Relaxed structures: GaN

A uniaxial stress strained GaN along [1-100]. Positive strain is tensile. The atoms and the rest of the lattice relaxed, so that the only stress is the imposed one.

GaN (P63mc), -2% uniaxial strain along [1-100], relaxed in PBEsol (VASP):
{"group": "Cmc2_1", "cell": {"a": 3.204, "b": 5.4, "c": 5.2}, "sites": [["Ga", "4a", 0, 0.3325, 0], ["N", "4a", 0, 0.3305, 0.625]]}

GaN (P63mc), -1% uniaxial strain along [1-100], relaxed in PBEsol (VASP):
{"group": "Cmc2_1", "cell": {"a": 3.192, "b": 5.455, "c": 5.192}, "sites": [["Ga", "4a", 0, 0.333, 0.0004], ["N", "4a", 0, 0.332, 0.6246]]}

GaN (P63mc), +1% uniaxial strain along [1-100], relaxed in PBEsol (VASP):
{"group": "Cmc2_1", "cell": {"a": 3.171, "b": 5.566, "c": 5.175}, "sites": [["Ga", "4a", 0, 0.3337, 0.5012], ["N", "4a", 0, 0.3346, 0.1238]]}

GaN (P63mc), +2% uniaxial strain along [1-100], relaxed in PBEsol (VASP):
{"group": "Cmc2_1", "cell": {"a": 3.162, "b": 5.621, "c": 5.166}, "sites": [["Ga", "4a", 0, 0.334, 0.5017], ["N", "4a", 0, 0.3358, 0.1233]]}

GaN (P63mc), +2% uniaxial strain along [1-100], other dimensions held, relaxed in PBEsol (VASP):
{"group": "Cmc2_1", "cell": {"a": 3.181, "b": 5.621, "c": 5.184}, "sites": [["Ga", "4a", 0, 0.3338, 0.5016], ["N", "4a", 0, 0.3352, 0.1234]]}
